Crystal record: AgFeOTe (R3m)

AgFeOTe was built from AgFeOSe (R3m; itself made from MnO by substitution) by replacing Se by Te.

Method
Structure relaxed by PBE in the program VASP. Also run on that structure: SCAN (VASP). Relaxed separately: the machine-learned potential PET-OMat-S.

Computing times, on virtual CPUs of a shared server
Method | k-points | One run
PBE (VASP) | 15×15×15 | 3.6 min on 8 CPUs
SCAN (VASP) | 15×15×15 | 15 min on 16 CPUs
PET-OMat-S | n/a | under 1 s on 1 CPU
One run is the wall time to compute the 4-atom cell from scratch, at fixed geometry with those k-points, plus any analysis of its bands, orbitals and charges, which differs between methods.

An atom moved by 1.2 Å as the cell relaxed, so its bonds may not be those that it was built with. The cell's proportions changed by 30% as it relaxed. A machine-learned potential finds that this structure, once disturbed, distorts and gains at least 28 meV per atom. The density of states is a broadened average over interpolated bands, and can be 20% or more from the value at the Fermi level itself. The Fermi velocity is from interpolated bands, which at times puts it 10 to 20% too low. Bulk AgFeOTe was computed with parallel spins. At its relaxed geometry under PBE, one antiparallel start ends about 185 meV per magnetic atom lower, so the moment, gap and stability given are not the ground state's.

Structure
data_AgFeOTe
_symmetry_space_group_name_H-M 'R3m'
_symmetry_Int_Tables_number 160
_cell_length_a 3.209
_cell_length_b 3.209
_cell_length_c 26.45
_cell_angle_alpha 90
_cell_angle_beta 90
_cell_angle_gamma 120
loop_
_atom_site_label
_atom_site_fract_x
_atom_site_fract_y
_atom_site_fract_z
O1 0 0 0.2116
Fe1 0 0 0.5649
Te1 0 0 0.7412
Ag1 0 0 0.9822

Properties
Formation energy (eV/atom): PBE gives −0.264
Spin moment per atom (μB): PBE gives 0.95, SCAN gives 1.03
Volume per atom (Å³): PBE gives 19.66, PET-OMat-S gives 20.97
Density of states at E_F (states/eV per atom): PBE gives 0.73, SCAN gives 0.49
Mean Fermi velocity (10⁵ m/s): PBE gives 3.5, SCAN gives 4.8

It has no band gap in PBE, and the states at the Fermi level are mainly Fe d.

Stability
At 0 K, PET-OMat-S finds it unstable against strain.